Relaxed structures: Mg3CdZn2O6

In Mg3CdZn2O6, one Mg atom in 9 (site 3 of 3) was replaced by Ag or Bi. All runs used one cell of 36 atoms, in which the atoms and the lattice relaxed.

Ag substituting for Mg (site 3 of 3) in Mg3CdZn2O6 (P3m1), 1 in 9, spin-polarized, relaxed in PBE (VASP):
{"group": "P31m", "cell": {"a": 5.835, "c": 16.121}, "sites": [["Ag", "1a", 0, 0, 0.328], ["Cd", "1a", 0, 0, 0.6607], ["Cd", "2b", "1/3", "2/3", 0.6657], ["Mg", "1a", 0, 0, 0.0102], ["Mg", "2b", "1/3", "2/3", 0.0079], ["Mg", "2b", "1/3", "2/3", 0.3259], ["Mg", "3c", 0, 0.6607, 0.1666], ["O", "1a", 0, 0, 0.1909], ["O", "1a", 0, 0, 0.5217], ["O", "1a", 0, 0, 0.8859], ["O", "2b", "1/3", "2/3", 0.2012], ["O", "2b", "1/3", "2/3", 0.5275], ["O", "2b", "1/3", "2/3", 0.8838], ["O", "3c", 0, 0.6263, 0.3648], ["O", "3c", 0, 0.6649, 0.0429], ["O", "3c", 0, 0.6707, 0.7243], ["Zn", "3c", 0, 0.6621, 0.4862], ["Zn", "3c", 0, 0.6685, 0.8474]]}

Bi substituting for Mg (site 3 of 3) in Mg3CdZn2O6 (P3m1), 1 in 9, spin-polarized, relaxed in PBE (VASP):
{"group": "P31m", "cell": {"a": 5.857, "c": 16.453}, "sites": [["Bi", "1a", 0, 0, 0.343], ["Cd", "1a", 0, 0, 0.6675], ["Cd", "2b", "1/3", "2/3", 0.6691], ["Mg", "1a", 0, 0, 0.0069], ["Mg", "2b", "1/3", "2/3", 0.0047], ["Mg", "2b", "1/3", "2/3", 0.3221], ["Mg", "3c", 0, 0.6633, 0.162], ["O", "1a", 0, 0, 0.1944], ["O", "1a", 0, 0, 0.4881], ["O", "1a", 0, 0, 0.8864], ["O", "2b", "1/3", "2/3", 0.2012], ["O", "2b", "1/3", "2/3", 0.5279], ["O", "2b", "1/3", "2/3", 0.8846], ["O", "3c", 0, 0.6167, 0.3645], ["O", "3c", 0, 0.6643, 0.0424], ["O", "3c", 0, 0.6685, 0.7267], ["Zn", "3c", 0, 0.65, 0.4949], ["Zn", "3c", 0, 0.6679, 0.8471]]}
